MnNiH4 (Cmmm)

MnNiH4 was built from MnNiF4 (Cmmm; itself made from NiF2 by substitution) by replacing F by H.

PBE: plane-wave DFT (VASP), gave the structure

Computing times, on virtual CPUs of a shared server
Method | k-points | One run
PBE (VASP) | 8×8×12 | 1.9 min on 1 CPU
One run is the wall time to compute the 6-atom cell from scratch, at fixed geometry with those k-points, plus any analysis of its bands, orbitals and charges, which differs between methods.

A machine-learned potential finds that this structure, once disturbed, distorts and gains at least 5 meV per atom. The density of states is a broadened average over interpolated bands, and can be 20% or more from the value at the Fermi level itself. The formation energy's elemental references include antiferromagnetic fcc Mn. Bulk MnNiH4 was computed with one antiparallel order, which can lower its symmetry. At its relaxed geometry under PBE, the parallel order ends within 15 meV per magnetic atom, so the true order is left open.

Formation energy (eV/atom): PBE gives 0.079
Spin moment per atom (μB): PBE gives 0.55
Volume per atom (Å³): PBE gives 6.89
Density of states at E_F (states/eV per atom): PBE gives 0.22
Highest phonon at Γ (cm⁻¹): PBE gives 1514

It has no band gap in PBE, and the states at the Fermi level are mainly Mn d and Ni d.

At 0 K, PBE finds no imaginary vibration at the zone centre. In PBE it is unstable against its elements.

The crystal is orthorhombic (Cmmm). Its primitive cell in POSCAR format:
MnNiH4
1.0
2.7906 -2.7808 0
2.7906 2.7808 0
0 0 2.6652
H Mn Ni
4 1 1
Direct
0.3224 0.6776 0
0.7996 0.7996 0.5
0.6776 0.3224 0
0.2004 0.2004 0.5
0 0 0
0.5 0.5 0.5